Trigonal Al2H2FBr3 from first principles

Al2H2FBr3 was built from Sc2H2ClBr3 (P3m1) by replacing Cl by F, then replacing Sc by Al.

Method
Structure relaxed by HSE06+D3 in the program VASP. Relaxed separately: r2SCAN+D3(BJ) (VASP).

Computing times, on virtual CPUs of a shared Intel Xeon server
Method | k-points | One run
HSE06+D3 (VASP) | 6×6×2 | 4.1 min on 16 CPUs
r2SCAN+D3(BJ) (VASP) | 8×8×2 | 4.1 min on 1 CPU
MVS (VASP) | 8×8×2 | 3.4 min on 1 CPU
MN12-SX (VASP) | 4×4×1 | 2 min on 1 CPU
RPA@r2SCAN (VASP) | n/a | 80 min on 16 CPUs
HSE06+BSE (VASP) | 9×9×2 | 12 min on 16 CPUs
One run is the wall time to compute the 8-atom cell from scratch, at fixed geometry with those k-points, plus any analysis of its bands, orbitals and charges, which differs between methods. Semilocal runs correct the energies, forces and stresses of HSE06+D3 (VASP) for a coarse k-mesh, and a single run's time leaves them out. The time of a method with +BSE in its name includes its semilocal bands and screening, but not the run whose gap it borrows. The RPA's time for a cell covers about twenty starts of its program, on the primitive cell and several k-meshes, which count as one run.

A machine-learned potential finds that this structure, once disturbed, distorts and gains at least 371 meV per atom. The formation energy's elemental references include the Br2 molecule. HSE06+D3 (VASP): In tests on layered crystals, this functional mostly had a layer's own lattice within 1%, but put the layers 2 to 3% too far apart. The HSE06+D3 k-mesh is coarse, which can put its gap about 0.05 eV off.

Properties
Property | Method and value
Band gap (eV) | HSE06+D3 gives 2.18, r2SCAN+D3(BJ) gives 1.71
Formation energy (eV/atom) | r2SCAN+D3(BJ) gives −0.818
Volume per atom (Å³) | HSE06+D3 gives 15.73, r2SCAN+D3(BJ) gives 15.33
Harmonic-mean electron mass (m_e) | r2SCAN+D3(BJ) gives 0.701

In HSE06+D3 the gap is indirect; the conduction edge is mainly Al s and Br p. Excitons were added by the Bethe-Salpeter equation (HSE06+BSE, in VASP), on r2SCAN bands moved rigidly to the gap of HSE06+D3. In tests, such excitons' binding energies lay 10 to 90% above those of published calculations. The ions are held still. In a polar crystal their screening weakens the real binding, at times severalfold if it is well under 1 eV. The equation's k-mesh and limited bands can put its refractive index 5% off, or 10% near the absorption edge. HSE06's gap is often 1 to 3 eV too narrow in a wide-gap crystal, and about 1 eV in a thin film, which puts the excitons too low by as much, and an index up to 15% too high. In HSE06+BSE, the lowest direct exciton's binding energy is 0.69 eV, the lowest bright exciton's energy is 2.85 eV and the mean refractive index at 589 nm is 2.50. The binding energy counts from the smallest direct gap, and that exciton is bright.

Stability
At 0 K, the machine-learned potential PET-MAD-S 1.6+D3(BJ) finds it unstable, with imaginary vibration at the zone centre (down to 213i cm⁻¹). The RPA's numerical error is about 5 meV per atom in a crystal with a clear gap and 15 in one without, or at times three times that, so it doesn't resolve smaller differences. In RPA@r2SCAN (VASP), at the HSE06+D3 geometry, this crystal's formation energy from the elements is −0.802 eV/atom.

Structure
data_Al2H2FBr3
_symmetry_space_group_name_H-M 'P3m1'
_symmetry_Int_Tables_number 156
_cell_length_a 3.31
_cell_length_b 3.31
_cell_length_c 13.266
_cell_angle_alpha 90
_cell_angle_beta 90
_cell_angle_gamma 120
loop_
_atom_site_label
_atom_site_fract_x
_atom_site_fract_y
_atom_site_fract_z
H1 0.3333 0.6667 0.4652
H2 0.6667 0.3333 0.0171
F1 0.6667 0.3333 0.3851
Al1 0 0 0.0172
Al2 0 0 0.4691
Br1 0.3333 0.6667 0.1561
Br2 0.3333 0.6667 0.8781
Br3 0.6667 0.3333 0.6083